Computed properties of AlB6N4P3 (R3m)

The starting structure is that of BN (F-43m), with 3/7 of the N replaced by P and 1/7 of the B replaced by Al in one ordered arrangement.

Structure relaxed by r2SCAN in the program VASP. Relaxed separately: PBEsol (VASP) and the machine-learned potential PET-OMat-S.

Computing times, on virtual CPUs of a shared Intel Xeon server
Method | k-points | One run
r2SCAN (VASP) | 11×11×11 | 3.2 min on 4 CPUs
PBEsol (VASP) | 11×11×11 | 2.8 min on 2 CPUs
v2-sregTM (VASP) | 11×11×11 | 3.5 min on 2 CPUs
r2SCAN+rVV10 (VASP) | 11×11×11 | 13 min on 2 CPUs
HSE06 (VASP) | 4×4×4 | 11 min on 8 CPUs
PET-OMat-S | n/a | under 1 s on 1 CPU
One run is the wall time to compute the 14-atom cell from scratch, at fixed geometry with those k-points, plus any analysis of its bands, orbitals and charges, which differs between methods. Semilocal runs correct the energies, forces and stresses of HSE06 (VASP) for a coarse k-mesh, and a single run's time leaves them out.

The formation energy's elemental references include orthorhombic P. The density of states is a broadened average over interpolated bands, and can be 20% or more from the value at the Fermi level itself.

The crystal is trigonal, R3m (No. 160, hexagonal axes), with a = 2.946 Å, c = 50.794 Å. Its sites are B 3a (0, 0, 0.0123), 3a (0, 0, 0.5727), 3a (0, 0, 0.8529), 3a (0, 0, 0.1336), 3a (0, 0, 0.4269), 3a (0, 0, 0.7200); N 3a (0, 0, 0.6038), 3a (0, 0, 0.4571), 3a (0, 0, 0.7502), 3a (0, 0, 0.0433); Al 3a (0, 0, 0.2837); P 3a (0, 0, 0.3304), 3a (0, 0, 0.8910), 3a (0, 0, 0.1721). Al has 3 N at 1.83 Å.

Formation energy (eV/atom): r2SCAN gives −0.539, PBEsol gives −0.527, PET-OMat-S gives −0.474
Bulk modulus (GPa): PET-OMat-S gives 203
Density of states within 0.4 eV of E_F (states/eV per atom): PBEsol gives 0.05

At 0 K, PET-OMat-S finds no imaginary vibration in a supercell of 56 atoms.